Relaxed structures: BaCaAuSb

In BaCaAuSb, every Sb atom was replaced by P, As or Bi. Each began in the structure of BaCaAuSb, and the atoms and the lattice relaxed within its symmetry.

BaCaAuSb (F-43m), relaxed in PBEsol (VASP):
{"group": "F-43m", "cell": {"a": 7.783}, "sites": [["Au", "4c", 0.25, 0.25, 0.25], ["Ba", "4a", 0, 0, 0], ["Ca", "4b", 0, 0, 0.5], ["Sb", "4d", 0.25, 0.25, 0.75]]}

BaCaAuP (F-43m), relaxed in PBEsol (VASP):
{"group": "F-43m", "cell": {"a": 7.429}, "sites": [["Au", "4c", 0.25, 0.25, 0.25], ["Ba", "4a", 0, 0, 0], ["Ca", "4b", 0, 0, 0.5], ["P", "4d", 0.25, 0.25, 0.75]]}

BaCaAuAs (F-43m), relaxed in PBEsol (VASP):
{"group": "F-43m", "cell": {"a": 7.529}, "sites": [["As", "4d", 0.25, 0.25, 0.75], ["Au", "4c", 0.25, 0.25, 0.25], ["Ba", "4a", 0, 0, 0], ["Ca", "4b", 0, 0, 0.5]]}

BaCaAuBi (F-43m), relaxed in PBEsol (VASP):
{"group": "F-43m", "cell": {"a": 7.869}, "sites": [["Au", "4c", 0.25, 0.25, 0.25], ["Ba", "4a", 0, 0, 0], ["Bi", "4d", 0.25, 0.25, 0.75], ["Ca", "4b", 0, 0, 0.5]]}

BaCaAuAs (F-43m), held on the lattice of BaCaAuSb, relaxed in r2SCAN (VASP):
{"group": "F-43m", "cell": {"a": 7.918}, "sites": [["As", "4d", 0.25, 0.25, 0.75], ["Au", "4c", 0.25, 0.25, 0.25], ["Ba", "4a", 0, 0, 0], ["Ca", "4b", 0, 0, 0.5]]}

BaCaAuAs (F-43m), held on the lattice of BaCaAuSb, relaxed in PBEsol (VASP):
{"group": "F-43m", "cell": {"a": 7.783}, "sites": [["As", "4d", 0.25, 0.25, 0.75], ["Au", "4c", 0.25, 0.25, 0.25], ["Ba", "4a", 0, 0, 0], ["Ca", "4b", 0, 0, 0.5]]}
